Crystal record: NiZn2Ta2O8 (C2/c)

The starting structure is that of MnZn2Ta2O8 (C2/c), with Mn replaced by Ni.

Method
VASP relaxed the atoms and the lattice in PBE+U, with PBE PAW potentials (O, Ni_pv, Zn, Ta_pv), a 520 eV cutoff, Gaussian smearing of 0.05 eV, U = 6.2 eV on Ni d and 4×4×4 k-points along the computed cell's own vectors. r2SCAN was run once at that geometry, with no U, from the same starting spins. The spins are collinear and spin–orbit coupling is left out, so no moment has an orbital part. An atom's moment is the part within a sphere round it, so the atoms' moments needn't add up to the cell's. In a test, such moments on V to Ni lay typically 0.2 to 0.4 μB from measured ordered moments. In a test, a search of spin orders like the one below ended with antiparallel spins for three in four known antiferromagnets, and with parallel ones for seven in eight ferromagnets.

Computing times, on virtual CPUs of a shared Intel Xeon server
Method | k-points | Work | Runs | Total CPU time
PBE+U (VASP) | 4×4×4 | 1 cell of 26 atoms, relaxed | 3 | 2.1 h
r2SCAN (VASP) | 4×4×4 | 1 cell of 26 atoms, fixed geometry | 1 | 2.1 h
A total includes any relaxation, mostly from another method's geometry, and further runs for band edges, spin states, other properties or references, whose cells and meshes can differ.

The PBE+U formation energy is against the pure elements, each relaxed by the same method but with no U on Ni. It includes the fitted corrections of Wang et al. (2021) that the Materials Project uses: −0.687 eV for each O and −2.541 eV for each Ni. In a test on known compounds, such values lay typically 0.05 eV per atom from measured enthalpies, and over 0.18 in one case of ten. It doesn't show whether the crystal is stable against other compounds.

Structure
The crystal is monoclinic, C2/c (No. 15), with a = 19.232 Å, b = 5.916 Å, c = 5.268 Å, β = 90.2°. These and the sites are of the conventional cell, and the computed one has 26 atoms.

Element | Site | Position | Spin moment in PBE+U (μB) | Spin moment in r2SCAN (μB)
O | 8f | 0.4320, 0.3836, 0.0731 | 0.02 | 0.02
O | 8f | 0.0577, 0.3772, 0.4132 | 0.04 | 0.07
O | 8f | 0.1766, 0.1015, 0.5656 | 0.00 | 0.01
O | 8f | 0.1928, 0.3517, 0.1400 | 0.00 | 0.00
Ni | 4e | 0, 0.6392, 1/4 | 1.80 | 1.70
Zn | 8f | 0.2820, 0.1550, 0.2316 | 0.00 | 0.00
Ta | 8f | 0.1133, 0.1581, 0.2650 | 0.02 | 0.03

Results
Net spin moment of the 26-atom cell: PBE+U gives 4.00 μB, r2SCAN gives 4.00 μB
Formation energy: PBE+U gives −2.542 eV/atom
Volume: PBE+U gives 11.53 Å³ per atom

In PBE+U the state given has parallel spins, and a gap at the computed k-points. Its spins started with sizes of 3 μB on Ni. The crystal was first relaxed from a start with parallel spins, and one other pattern of signs was then tried at that geometry. The first state is the one given. The other had antiparallel spins that cancel, and lay 1 meV per atom of Ni above it. So small a difference leaves the true order open. The relaxation kept the symmetry of the atoms and their starting spins. Any distortions of under 0.02 Å were then averaged out.